Relaxed structures: KFeS2

In KFeS2, one S atom in 16 was replaced by Se or Sb. All runs used one cell of 32 atoms, in which the atoms and the lattice relaxed.

KFeS2 (C2/c), spin-polarized, relaxed in PBE (VASP):
{"group": "C2/c", "cell": {"a": 7.104, "b": 11.501, "c": 5.277, "beta": 112.12}, "sites": [["Fe", "4e", 0, 0.0019, 0.25], ["K", "4e", 0, 0.357, 0.75], ["S", "8f", 0.1917, 0.1079, 0.6007]]}

KFeS2 (C2/c), spin-polarized, relaxed in SCAN (VASP):
{"group": "C2/c", "cell": {"a": 7.012, "b": 11.273, "c": 5.378, "beta": 113.12}, "sites": [["Fe", "4e", 0, 0.004, 0.25], ["K", "4e", 0, 0.358, 0.75], ["S", "8f", 0.196, 0.1094, 0.6069]]}

Se substituting for S in KFeS2 (C2/c), 1 in 16, spin-polarized, relaxed in PBE (VASP):
32
Lattice="5.5824 5.7524 -4.8575 5.5828 -5.785 -4.8953 -3.0887 -0.0324 -9.8244" pbc="T T T"
Fe 7.552 -0.069 -18.388
S 5.904 -1.31 -17.618
Fe 6.533 -0.091 -15.895
S 4.874 1.17 -15.178
S 7.215 -1.287 -14.175
S 3.632 4.455 -14.201
K 1.985 1.594 -13.474
Fe 5.549 -0.025 -13.448
S 3.893 -1.285 -12.716
Se 2.708 -4.457 -11.771
S 6.208 1.204 -11.737
K 8.098 -1.693 -10.994
K 0.933 -1.635 -11.005
Fe 4.549 -0.058 -11.005
K 4.547 4.077 -11.002
S 2.887 1.211 -10.289
S 5.205 -1.267 -9.277
Fe 3.54 -0.003 -8.561
K 0.042 1.629 -8.621
K 3.544 -4.135 -8.534
K 7.107 1.62 -8.544
S 1.873 -1.26 -7.837
S 5.435 4.49 -7.825
S 4.191 1.223 -6.845
K 6.076 -1.681 -6.083
Fe 2.529 -0.037 -6.118
S 4.396 -4.581 -5.424
S 0.866 1.224 -5.399
S 3.186 -1.253 -4.394
Fe 1.517 0.006 -3.679
S 2.155 1.228 -1.953
Fe 0.493 -0.045 -1.244

Sb substituting for S in KFeS2 (C2/c), 1 in 16, spin-polarized, relaxed in PBE (VASP):
32
Lattice="5.4767 5.5665 -4.7899 5.696 -5.9716 -5.0127 -3.0802 -0.1345 -9.8624" pbc="T T T"
Fe 7.577 -0.504 -18.477
S 5.892 -1.649 -17.674
Fe 6.504 -0.411 -15.98
S 4.843 0.793 -15.224
S 7.297 -1.524 -14.266
S 3.551 4.205 -14.138
K 1.973 1.356 -13.57
Fe 5.558 -0.395 -13.5
S 3.885 -1.671 -12.749
Sb 2.99 -4.544 -11.907
S 6.2 0.84 -11.8
Fe 4.54 -0.394 -11.057
K 8.092 -2.038 -11.004
K 0.835 -1.758 -10.994
K 4.504 3.715 -10.947
S 2.884 0.909 -10.39
S 5.207 -1.531 -9.288
K 0.207 1.491 -8.806
Fe 3.539 -0.245 -8.603
K 7.133 1.319 -8.579
K 3.655 -4.333 -8.515
S 1.875 -1.478 -7.848
S 5.312 4.251 -7.727
S 4.158 1.042 -6.923
Fe 2.506 -0.202 -6.16
K 6.093 -1.873 -6.095
S 4.551 -4.736 -5.528
S 0.808 1.051 -5.484
S 3.175 -1.363 -4.399
Fe 1.494 -0.088 -3.717
S 2.145 1.188 -2.034
Fe 0.498 -0.058 -1.258
